Relaxed structures: Rb2HfBr4I2

A uniaxial stress strained Rb2HfBr4I2 along [010]. Positive strain is tensile. Indices refer to the conventional cell of the ordered crystal (C2/m). The atoms and the rest of the lattice relaxed, so that the only stress is the imposed one.

Rb2HfBr4I2 (C2/m), relaxed in r2SCAN:
{"group": "C2/m", "cell": {"a": 13.743, "b": 7.716, "c": 7.821, "beta": 124.1}, "sites": [["Br", "8j", 0.0244, 0.2385, 0.7905], ["Hf", "2a", 0, 0, 0], ["I", "4i", 0.2496, 0, 0.2999], ["Rb", "4i", 0.2491, 0.5, 0.2195]]}

Rb2HfBr4I2 (C2/m), -2.4% uniaxial strain along [010], relaxed in r2SCAN:
{"group": "C2/m", "cell": {"a": 13.871, "b": 7.532, "c": 7.842, "beta": 124.03}, "sites": [["Br", "8j", 0.0246, 0.2432, 0.7911], ["Hf", "2a", 0, 0, 0], ["I", "4i", 0.2473, 0, 0.3001], ["Rb", "4i", 0.2478, 0, 0.7789]]}

Rb2HfBr4I2 (C2/m), -2.4% uniaxial strain along [010], relaxed in PBEsol:
{"group": "C2/m", "cell": {"a": 13.639, "b": 7.413, "c": 7.737, "beta": 124.18}, "sites": [["Br", "8j", 0.0249, 0.2457, 0.7895], ["Hf", "2a", 0, 0, 0], ["I", "4i", 0.2498, 0, 0.3037], ["Rb", "4i", 0.2473, 0, 0.7785]]}

Rb2HfBr4I2 (C2/m), -1.2% uniaxial strain along [010], relaxed in r2SCAN:
{"group": "C2/m", "cell": {"a": 13.804, "b": 7.624, "c": 7.832, "beta": 124.04}, "sites": [["Br", "8j", 0.0245, 0.2409, 0.7909], ["Hf", "2a", 0, 0, 0], ["I", "4i", 0.2484, 0, 0.3], ["Rb", "4i", 0.2495, 0, 0.7797]]}

Rb2HfBr4I2 (C2/m), -1.2% uniaxial strain along [010], relaxed in PBEsol:
{"group": "C2/m", "cell": {"a": 13.576, "b": 7.504, "c": 7.725, "beta": 124.18}, "sites": [["Br", "8j", 0.0247, 0.2433, 0.7892], ["Hf", "2a", 0, 0, 0], ["I", "4i", 0.2491, 0.5, 0.6966], ["Rb", "4i", 0.249, 0, 0.7793]]}

Rb2HfBr4I2 (C2/m), +1.2% uniaxial strain along [010], relaxed in r2SCAN:
{"group": "C2/m", "cell": {"a": 13.686, "b": 7.809, "c": 7.814, "beta": 124.16}, "sites": [["Br", "8j", 0.0245, 0.2361, 0.7904], ["Hf", "2a", 0, 0, 0], ["I", "4i", 0.2493, 0.5, 0.6996], ["Rb", "4i", 0.2479, 0.5, 0.2185]]}

Rb2HfBr4I2 (C2/m), +1.2% uniaxial strain along [010], relaxed in PBEsol:
{"group": "C2/m", "cell": {"a": 13.459, "b": 7.686, "c": 7.702, "beta": 124.26}, "sites": [["Br", "8j", 0.0247, 0.2385, 0.7886], ["Hf", "2a", 0, 0, 0], ["I", "4i", 0.2469, 0.5, 0.6965], ["Rb", "4i", 0.2482, 0.5, 0.2189]]}

Rb2HfBr4I2 (C2/m), +2.4% uniaxial strain along [010], relaxed in r2SCAN:
{"group": "C2/m", "cell": {"a": 13.629, "b": 7.902, "c": 7.804, "beta": 124.27}, "sites": [["Br", "8j", 0.0245, 0.2337, 0.7902], ["Hf", "2a", 0, 0, 0], ["I", "4i", 0.248, 0.5, 0.6988], ["Rb", "4i", 0.2469, 0.5, 0.2177]]}

Rb2HfBr4I2 (C2/m), +2.4% uniaxial strain along [010], relaxed in PBEsol:
{"group": "C2/m", "cell": {"a": 13.406, "b": 7.777, "c": 7.693, "beta": 124.34}, "sites": [["Br", "8j", 0.0248, 0.236, 0.7885], ["Hf", "2a", 0, 0, 0], ["I", "4i", 0.2458, 0.5, 0.6958], ["Rb", "4i", 0.2472, 0.5, 0.2178]]}

Rb2HfBr4I2 (C2/m), +2.4% uniaxial strain along [010], other dimensions held, relaxed in r2SCAN:
{"group": "C2/m", "cell": {"a": 13.744, "b": 7.902, "c": 7.824, "beta": 124.09}, "sites": [["Br", "8j", 0.0251, 0.2336, 0.7915], ["Hf", "2a", 0, 0, 0], ["I", "4i", 0.2496, 0, 0.3006], ["Rb", "4i", 0.2471, 0.5, 0.2158]]}

Rb2HfBr4I2 (C2/m), +2.4% uniaxial strain along [010], other dimensions held, relaxed in PBEsol:
{"group": "C2/m", "cell": {"a": 13.516, "b": 7.777, "c": 7.712, "beta": 124.2}, "sites": [["Br", "8j", 0.0252, 0.236, 0.7895], ["Hf", "2a", 0, 0, 0], ["I", "4i", 0.2479, 0.5, 0.6967], ["Rb", "4i", 0.2475, 0.5, 0.2163]]}
